Trigonal W2CrSe4Te2 from first principles

The starting structure is a calculated one from the Alexandria database (agm004562645).

We optimised the atoms and lattice with plane-wave r2SCAN+rVV10 in VASP, keeping the symmetry. We then ran the hybrid HSE06 (VASP) on the result.

Computing times, on virtual CPUs of a shared Intel Xeon server
Method | k-points | One run
r2SCAN+rVV10 (VASP) | 9×9×1 | not given
r2SCAN (GPAW) | 9×9×1 | 4.8 min on 2 CPUs
HSE06 (VASP) | 5×5×1 | not given
G0W0@PBE (VASP) | 6×6×1 | not given
evGW@r2SCAN (VASP) | 6×6×1 | not given
PBEsol+DMFT (w2dynamics) | 12×12×2 | not given
One run is the wall time to compute the 9-atom cell from scratch, at fixed geometry with those k-points, plus any analysis of its bands, orbitals and charges, which differs between methods. DMFT's k-points and times are for primitive cells, which can have fewer atoms, and one run covers its bands and all the iterations of its loop.

The properties listed below are for a state with no moment on Cr. Spin-orbit coupling is left out of the properties listed below, though the crystal holds Te and W.

{"space_group": "P3m1 (No. 156)", "abc_angstrom": [3.351, 3.351, 20.781], "angles": [90, 90, 120], "sites": [["Cr", "1a", 0, 0, 0.9995], ["Se", "1a", 0, 0, 0.592], ["Se", "1a", 0, 0, 0.751], ["Se", "1b", 0.3333, 0.6667, 0.277], ["Se", "1b", 0.3333, 0.6667, 0.4359], ["Te", "1b", 0.3333, 0.6667, 0.0826], ["Te", "1b", 0.3333, 0.6667, 0.9164], ["W", "1a", 0, 0, 0.3564], ["W", "1b", 0.3333, 0.6667, 0.6714]]}

Band gap (eV): r2SCAN+rVV10 gives 0.71, HSE06 gives 1.20
Formation energy (eV/atom): r2SCAN+rVV10 gives −0.380
Volume per atom (Å³): r2SCAN+rVV10 gives 22.46
Harmonic-mean electron mass (m_e): r2SCAN+rVV10 gives 1.694
Harmonic-mean hole mass (m_e): r2SCAN+rVV10 gives 1.58

In r2SCAN+rVV10 the gap is direct; the valence edge is mainly Cr d; the conduction edge is mainly Cr d. evGW@r2SCAN tends to overestimate gaps. The self-consistent evGW@r2SCAN in the program VASP gives a band gap of 0.75 eV. mTASK in the program VASP has no result, as it failed a test of convergence. Dynamical mean-field theory (PBEsol+DMFT in w2dynamics; U = 4.5 eV and J = 0.7 eV on Cr d; a static U of 3 eV on Se p and 2 eV on Te p) describes the paramagnet at 600 K. Such results depend on U and J, and a gap is typically 0.6 eV off. The paramagnet is an insulator, whose states are 68% Cr d just below the gap and 67% just above. It has a gap of about 0.4 eV and no large unscreened d moment.